Relaxed structures: HfTiGe2

In HfTiGe2, every Hf atom was replaced by Zr, Nb or Ta. Each began in the structure of HfTiGe2, and the atoms and the lattice relaxed within its symmetry.

HfTiGe2 (P2/m), relaxed in PBEsol (our DFT code):
{"group": "P2/m", "cell": {"a": 3.038, "b": 3.745, "c": 6.079, "beta": 102.55}, "sites": [["Ge", "2n", 0.0023, 0.5, 0.7675], ["Hf", "1g", 0.5, 0, 0.5], ["Ti", "1d", 0.5, 0, 0]]}

HfTiGe2 (P2/m), relaxed in optB88-vdW (VASP):
{"group": "P2/m", "cell": {"a": 3.113, "b": 3.779, "c": 6.216, "beta": 103.78}, "sites": [["Ge", "2n", 0.0066, 0.5, 0.7656], ["Hf", "1g", 0.5, 0, 0.5], ["Ti", "1d", 0.5, 0, 0]]}

HfTiGe2 (P2/m), relaxed in GAM (VASP):
{"group": "P2/m", "cell": {"a": 2.965, "b": 3.847, "c": 5.947, "beta": 98.43}, "sites": [["Ge", "2n", 0.0043, 0.5, 0.7657], ["Hf", "1g", 0.5, 0, 0.5], ["Ti", "1d", 0.5, 0, 0]]}

HfTiGe2 (P2/m), relaxed in r2SCAN+SOC (our DFT code):
{"group": "P2/m", "cell": {"a": 3.096, "b": 3.74, "c": 6.163, "beta": 103.64}, "sites": [["Ge", "2n", 0.0035, 0.5, 0.7668], ["Hf", "1g", 0.5, 0, 0.5], ["Ti", "1d", 0.5, 0, 0]]}

HfTiGe2 (P2/m), relaxed in HSE06 (our DFT code):
{"group": "P2/m", "cell": {"a": 3.104, "b": 3.732, "c": 6.175, "beta": 103.91}, "sites": [["Ge", "2n", 0.0074, 0.5, 0.7669], ["Hf", "1g", 0.5, 0, 0.5], ["Ti", "1d", 0.5, 0, 0]]}

ZrTiGe2 (P2/m), unstable to distortion according to a learned potential, relaxed in r2SCAN (our DFT code):
{"group": "P2/m", "cell": {"a": 3.105, "b": 3.757, "c": 6.227, "beta": 103.58}, "sites": [["Ge", "2n", 0.005, 0.5, 0.7711], ["Ti", "1d", 0.5, 0, 0], ["Zr", "1g", 0.5, 0, 0.5]]}

ZrTiGe2 (P2/m), unstable to distortion according to a learned potential, relaxed in optB88-vdW (VASP):
{"group": "P2/m", "cell": {"a": 3.125, "b": 3.791, "c": 6.264, "beta": 103.78}, "sites": [["Ge", "2n", 0.01, 0.5, 0.7682], ["Ti", "1d", 0.5, 0, 0], ["Zr", "1g", 0.5, 0, 0.5]]}

ZrTiGe2 (P2/m), unstable to distortion according to a learned potential, relaxed in r2SCAN+SOC (our DFT code):
{"group": "P2/m", "cell": {"a": 3.106, "b": 3.755, "c": 6.225, "beta": 103.52}, "sites": [["Ge", "2n", 0.005, 0.5, 0.7711], ["Ti", "1d", 0.5, 0, 0], ["Zr", "1g", 0.5, 0, 0.5]]}

ZrTiGe2 (P2/m), unstable to distortion according to a learned potential, relaxed in HSE06 (our DFT code):
{"group": "P2/m", "cell": {"a": 3.105, "b": 3.745, "c": 6.216, "beta": 103.94}, "sites": [["Ge", "2n", 0.0099, 0.5, 0.769], ["Ti", "1d", 0.5, 0, 0], ["Zr", "1g", 0.5, 0, 0.5]]}

NbTiGe2 (P2/m), relaxed in PBEsol (our DFT code):
{"group": "P2/m", "cell": {"a": 2.976, "b": 3.765, "c": 5.907, "beta": 104.42}, "sites": [["Ge", "2n", 0.0158, 0.5, 0.7538], ["Nb", "1g", 0.5, 0, 0.5], ["Ti", "1d", 0.5, 0, 0]]}

NbTiGe2 (P2/m), relaxed in optB88-vdW (VASP):
{"group": "P2/m", "cell": {"a": 3.044, "b": 3.813, "c": 5.999, "beta": 104.15}, "sites": [["Ge", "2n", 0.2363, 0.5, 0.7539], ["Nb", "1g", 0.5, 0, 0.5], ["Ti", "1a", 0, 0, 0]]}

NbTiGe2 (P2/m), relaxed in GAM (VASP):
{"group": "P2/m", "cell": {"a": 2.903, "b": 3.904, "c": 5.779, "beta": 103.13}, "sites": [["Ge", "2n", 0.0173, 0.5, 0.7544], ["Nb", "1g", 0.5, 0, 0.5], ["Ti", "1d", 0.5, 0, 0]]}

NbTiGe2 (P2/m), relaxed in r2SCAN+SOC (our DFT code):
{"group": "P2/m", "cell": {"a": 3.01, "b": 3.77, "c": 5.974, "beta": 104.52}, "sites": [["Ge", "2n", 0.2353, 0.5, 0.7528], ["Nb", "1g", 0.5, 0, 0.5], ["Ti", "1a", 0, 0, 0]]}

NbTiGe2 (P2/m), relaxed in HSE06 (our DFT code):
{"group": "P2/m", "cell": {"a": 3.001, "b": 3.76, "c": 5.951, "beta": 104.27}, "sites": [["Ge", "2n", 0.2326, 0.5, 0.7518], ["Nb", "1g", 0.5, 0, 0.5], ["Ti", "1a", 0, 0, 0]]}

TaTiGe2 (P2/m), unstable to distortion according to a learned potential, relaxed in PBEsol (our DFT code):
{"group": "P2/m", "cell": {"a": 2.964, "b": 3.772, "c": 5.903, "beta": 104.37}, "sites": [["Ge", "2n", 0.2443, 0.5, 0.7552], ["Ta", "1g", 0.5, 0, 0.5], ["Ti", "1a", 0, 0, 0]]}

TaTiGe2 (P2/m), unstable to distortion according to a learned potential, relaxed in optB88-vdW (VASP):
{"group": "P2/m", "cell": {"a": 3.023, "b": 3.818, "c": 5.988, "beta": 103.75}, "sites": [["Ge", "2n", 0.2443, 0.5, 0.7551], ["Ta", "1g", 0.5, 0, 0.5], ["Ti", "1a", 0, 0, 0]]}

TaTiGe2 (P2/m), unstable to distortion according to a learned potential, relaxed in r2SCAN+SOC (our DFT code):
{"group": "P2/m", "cell": {"a": 2.994, "b": 3.771, "c": 5.957, "beta": 104.2}, "sites": [["Ge", "2n", 0.2417, 0.5, 0.7536], ["Ta", "1g", 0.5, 0, 0.5], ["Ti", "1a", 0, 0, 0]]}

TaTiGe2 (P2/m), unstable to distortion according to a learned potential, relaxed in HSE06 (our DFT code):
{"group": "P2/m", "cell": {"a": 2.994, "b": 3.771, "c": 5.936, "beta": 103.7}, "sites": [["Ge", "2n", 0.2402, 0.5, 0.754], ["Ta", "1g", 0.5, 0, 0.5], ["Ti", "1a", 0, 0, 0]]}

NbTiGe2 (P2/m), held on the lattice of HfTiGe2, relaxed in r2SCAN (our DFT code):
{"group": "P2/m", "cell": {"a": 3.095, "b": 3.743, "c": 6.17, "beta": 103.68}, "sites": [["Ge", "2n", 0.0214, 0.5, 0.7492], ["Nb", "1g", 0.5, 0, 0.5], ["Ti", "1d", 0.5, 0, 0]]}

NbTiGe2 (P2/m), held on the lattice of HfTiGe2, relaxed in PBEsol (our DFT code):
{"group": "P2/m", "cell": {"a": 3.038, "b": 3.745, "c": 6.079, "beta": 102.55}, "sites": [["Ge", "2n", 0.0177, 0.5, 0.7511], ["Nb", "1g", 0.5, 0, 0.5], ["Ti", "1d", 0.5, 0, 0]]}

NbTiGe2 (P2/m), held on the lattice of HfTiGe2, relaxed in optB88-vdW (VASP):
{"group": "P2/m", "cell": {"a": 3.113, "b": 3.778, "c": 6.216, "beta": 103.78}, "sites": [["Ge", "2n", 0.0195, 0.5, 0.7513], ["Nb", "1g", 0.5, 0, 0.5], ["Ti", "1d", 0.5, 0, 0]]}

NbTiGe2 (P2/m), held on the lattice of HfTiGe2, relaxed in r2SCAN+SOC (our DFT code):
{"group": "P2/m", "cell": {"a": 3.096, "b": 3.74, "c": 6.163, "beta": 103.64}, "sites": [["Ge", "2n", 0.0213, 0.5, 0.7493], ["Nb", "1g", 0.5, 0, 0.5], ["Ti", "1d", 0.5, 0, 0]]}

NbTiGe2 (P2/m), held on the lattice of HfTiGe2, relaxed in HSE06 (our DFT code):
{"group": "P2/m", "cell": {"a": 3.103, "b": 3.733, "c": 6.175, "beta": 103.91}, "sites": [["Ge", "2n", 0.026, 0.5, 0.7466], ["Nb", "1g", 0.5, 0, 0.5], ["Ti", "1d", 0.5, 0, 0]]}
